Crystal record: Mg4Rh3Au (Im-3m)

Mg4Rh3Au was built from MgRh (Pm-3m) by replacing 25% of the Rh by Au in an ordered pattern.

PBEsol: plane-wave DFT (VASP), gave the structure
PET-OMAD-S: machine-learned potential, relaxed for itself

Computing times, on virtual CPUs of a shared Intel Xeon server
Method | k-points | One run
PBEsol (VASP) | 9×9×9 | 56 s on 1 CPU
r2SCAN (VASP) | 9×9×9 | 2.4 min on 1 CPU
PET-OMAD-S | n/a | under 1 s on 1 CPU
One run is the wall time to compute the 8-atom cell from scratch, at fixed geometry with those k-points, plus any analysis of its bands, orbitals and charges, which differs between methods.

The thermal expansion is from quasi-harmonic theory to first order, for the perfect crystal. Against 85 measured crystals, PBEsol's mean coefficient was typically 8% off in insulators and 12% in metals, mostly too low, and one time in ten a quarter off or more. The phonons were computed in supercells, with k-meshes of their own and a smearing of 0.3 eV. The learned potential's expansion is only a rough guide: typically 10% off PBEsol's, and at times a third or more. A metal's electrons add a small part, which the learned potential leaves out. The heat capacity is that of harmonic phonons and any free electrons at the static lattice, with the work of expansion. Against 97 measured crystals, PBEsol's heat capacity was typically 1.5% off, and one time in ten 5% or more.

The crystal is cubic (Im-3m). Its primitive cell in POSCAR format:
Mg4Rh3Au
1.0
3.1145 3.1145 3.1145
-3.1145 3.1145 -3.1145
-3.1145 -3.1145 3.1145
Mg Au Rh
4 1 3
Direct
0 0 0
0 0.5 0.5
0.5 0 0.5
0.5 0.5 0
0.5 0 0
0.5 0.5 0.5
0 0 0.5
0 0.5 0

At 0 K, PBEsol finds no imaginary vibration at the zone centre. Its PBEsol energy of mixing from MgRh and MgAu in the Pm-3m structure is −38 meV/atom.

Formation energy (eV/atom): PBEsol gives −0.479
Volume per atom (Å³): PBEsol gives 15.11, PET-OMAD-S gives 15.09
Mean linear thermal expansion coefficient at 300 K (10⁻⁶/K): PBEsol gives 12.6, PET-OMAD-S gives 13.6
Heat capacity at constant pressure at 300 K (J/(K·mol of atoms)): PBEsol gives 23.5, PET-OMAD-S gives 23.4

It has no band gap in PBEsol.